Crystal record: Re6InGeC2 (P4/mmm)

This crystal was built from Re6SnGeC2 (P4/mmm; itself made from Mn3SnC by substitution) by replacing Sn by In.

Structure relaxed by PBEsol in the program VASP. Relaxed separately: the machine-learned potential PET-OMat-S.

Computing times, on virtual CPUs of a shared server
Method | k-points | One run
PBEsol (VASP) | 8×8×4 | 2.3 min on 2 CPUs
MS2 (VASP) | 8×8×4 | 3.3 min on 4 CPUs
PET-OMat-S | n/a | under 1 s on 1 CPU
One run is the wall time to compute the 10-atom cell from scratch, at fixed geometry with those k-points, plus any analysis of its bands, orbitals and charges, which differs between methods.

A machine-learned potential finds that this structure, once disturbed, distorts and gains at least 86 meV per atom. The density of states is a broadened average over interpolated bands, and can be 20% or more from the value at the Fermi level itself. The formation energy's elemental references include diamond-cubic C.

Property | Method and value
Formation energy (eV/atom) | PBEsol gives 0.504, PET-OMat-S gives 0.499
Volume per atom (Å³) | PBEsol gives 13.66, PET-OMat-S gives 14.04
Density of states at E_F (states/eV per atom) | PBEsol gives 0.95

It has no band gap in PBEsol, and the states at the Fermi level are mainly Re d.

At 0 K, PET-OMat-S finds it unstable, with imaginary vibration at the zone centre (down to 118i cm⁻¹). In PBEsol it is unstable against its elements.

The crystal is tetragonal (P4/mmm). Its primitive cell in POSCAR format:
Re6InGeC2
1.0
4.0873 0 0
0 4.0873 0
0 0 8.1778
C Ge In Re
2 1 1 6
Direct
0.5 0.5 0.2511
0.5 0.5 0.7489
0 0 0
0 0 0.5
0.5 0.5 0
0.5 0 0.2397
0 0.5 0.2397
0.5 0.5 0.5
0.5 0 0.7603
0 0.5 0.7603